Relaxed structures: TaFePt14

One point defect at a time was put into TaFePt14: Pt vacancy (site 3 of 5); Fe-on-Pt antisite (site 3 of 5); N interstitial. The perfect cell has 32 atoms. Its lattice was held, and the atoms relaxed.

TaFePt14 (P4/mmm), spin-polarized, relaxed in r2SCAN:
{"group": "P4/mmm", "cell": {"a": 5.544, "c": 7.935}, "sites": [["Fe", "1c", 0.5, 0.5, 0], ["Pt", "1b", 0, 0, 0.5], ["Pt", "1d", 0.5, 0.5, 0.5], ["Pt", "2e", 0, 0.5, 0.5], ["Pt", "2f", 0, 0.5, 0], ["Pt", "8r", 0.2505, 0.2505, 0.2417], ["Ta", "1a", 0, 0, 0]]}

A neutral Pt vacancy (site 3 of 5) in TaFePt14 (P4/mmm), 32-atom cell, spin-polarized, relaxed in r2SCAN:
{"group": "Fmmm", "cell": {"a": 11.087, "b": 11.087, "c": 15.871}, "sites": [["Fe", "8c", 0, 0.25, 0.25], ["Pt", "4b", 0, 0, 0.5], ["Pt", "8e", 0.25, 0.25, 0], ["Pt", "8f", 0.25, 0.25, 0.25], ["Pt", "8g", 0.2437, 0, 0], ["Pt", "8h", 0, 0.2469, 0], ["Pt", "8i", 0, 0, 0.2491], ["Pt", "32p", 0.1237, 0.1244, 0.1275], ["Pt", "32p", 0.1253, 0.1251, 0.3716], ["Ta", "8d", 0.25, 0, 0.25]]}

A neutral Pt vacancy (site 3 of 5) in TaFePt14 (P4/mmm), 32-atom cell, spin-polarized, relaxed in PBEsol:
{"group": "Fmmm", "cell": {"a": 11.035, "b": 11.035, "c": 15.733}, "sites": [["Fe", "8c", 0, 0.25, 0.25], ["Pt", "4b", 0, 0, 0.5], ["Pt", "8e", 0.25, 0.25, 0], ["Pt", "8f", 0.25, 0.25, 0.25], ["Pt", "8g", 0.2425, 0, 0], ["Pt", "8h", 0, 0.2464, 0], ["Pt", "8i", 0, 0, 0.2494], ["Pt", "32p", 0.1234, 0.1246, 0.1274], ["Pt", "32p", 0.1253, 0.1252, 0.3722], ["Ta", "8d", 0.25, 0, 0.25]]}

A neutral Fe-on-Pt antisite (site 3 of 5) in TaFePt14 (P4/mmm), 32-atom cell, spin-polarized, relaxed in r2SCAN:
{"group": "Fmmm", "cell": {"a": 11.087, "b": 11.087, "c": 15.871}, "sites": [["Fe", "4a", 0, 0, 0], ["Fe", "8c", 0, 0.25, 0.25], ["Pt", "4b", 0, 0, 0.5], ["Pt", "8e", 0.25, 0.25, 0], ["Pt", "8f", 0.25, 0.25, 0.25], ["Pt", "8g", 0.2421, 0, 0], ["Pt", "8h", 0, 0.2438, 0], ["Pt", "8i", 0, 0, 0.2509], ["Pt", "32p", 0.1238, 0.1248, 0.129], ["Pt", "32p", 0.1252, 0.1252, 0.3725], ["Ta", "8d", 0.25, 0, 0.25]]}

A neutral Fe-on-Pt antisite (site 3 of 5) in TaFePt14 (P4/mmm), 32-atom cell, spin-polarized, relaxed in PBEsol:
{"group": "Fmmm", "cell": {"a": 11.035, "b": 11.035, "c": 15.733}, "sites": [["Fe", "4a", 0, 0, 0], ["Fe", "8c", 0, 0.25, 0.25], ["Pt", "4b", 0, 0, 0.5], ["Pt", "8e", 0.25, 0.25, 0], ["Pt", "8f", 0.25, 0.25, 0.25], ["Pt", "8g", 0.2435, 0, 0], ["Pt", "8h", 0, 0.2448, 0], ["Pt", "8i", 0, 0, 0.2507], ["Pt", "32p", 0.1235, 0.1246, 0.1283], ["Pt", "32p", 0.1251, 0.1254, 0.3725], ["Ta", "8d", 0.25, 0, 0.25]]}

A neutral N interstitial in TaFePt14 (P4/mmm), 32-atom cell, spin-polarized, relaxed in r2SCAN:
{"group": "Imm2", "cell": {"a": 7.84, "b": 15.871, "c": 7.84}, "sites": [["Fe", "2a", 0, 0, 0.5126], ["Fe", "2b", 0, 0.5, 0.4996], ["N", "2a", 0, 0, 0.2547], ["Pt", "4c", 0.2285, 0.5, 0.7507], ["Pt", "4c", 0.248, 0, 0.7532], ["Pt", "4d", 0, 0.1219, 0.7529], ["Pt", "4d", 0, 0.1318, 0.2549], ["Pt", "4d", 0, 0.2517, 0.0044], ["Pt", "4d", 0, 0.2518, 0.5014], ["Pt", "4d", 0, 0.3742, 0.7521], ["Pt", "4d", 0, 0.3809, 0.2527], ["Pt", "8e", 0.2466, 0.2477, 0.7526], ["Pt", "8e", 0.2493, 0.3787, 0.5022], ["Pt", "8e", 0.2497, 0.379, 0.0034], ["Ta", "2a", 0, 0, 0.994], ["Ta", "2b", 0, 0.5, 0.0047]]}

A neutral N interstitial in TaFePt14 (P4/mmm), 32-atom cell, spin-polarized, relaxed in PBEsol:
{"group": "Imm2", "cell": {"a": 7.803, "b": 15.733, "c": 7.803}, "sites": [["Fe", "2a", 0, 0, 0.5078], ["Fe", "2b", 0, 0.5, 0.4997], ["N", "2a", 0, 0, 0.2595], ["Pt", "4c", 0.2299, 0.5, 0.7497], ["Pt", "4c", 0.248, 0, 0.7531], ["Pt", "4d", 0, 0.1217, 0.7519], ["Pt", "4d", 0, 0.1312, 0.2555], ["Pt", "4d", 0, 0.2511, 0.0042], ["Pt", "4d", 0, 0.2515, 0.5019], ["Pt", "4d", 0, 0.3745, 0.7518], ["Pt", "4d", 0, 0.3803, 0.2533], ["Pt", "8e", 0.2469, 0.248, 0.7528], ["Pt", "8e", 0.249, 0.3783, 0.0036], ["Pt", "8e", 0.2491, 0.378, 0.502], ["Ta", "2a", 0, 0, 0.9953], ["Ta", "2b", 0, 0.5, 0.0046]]}
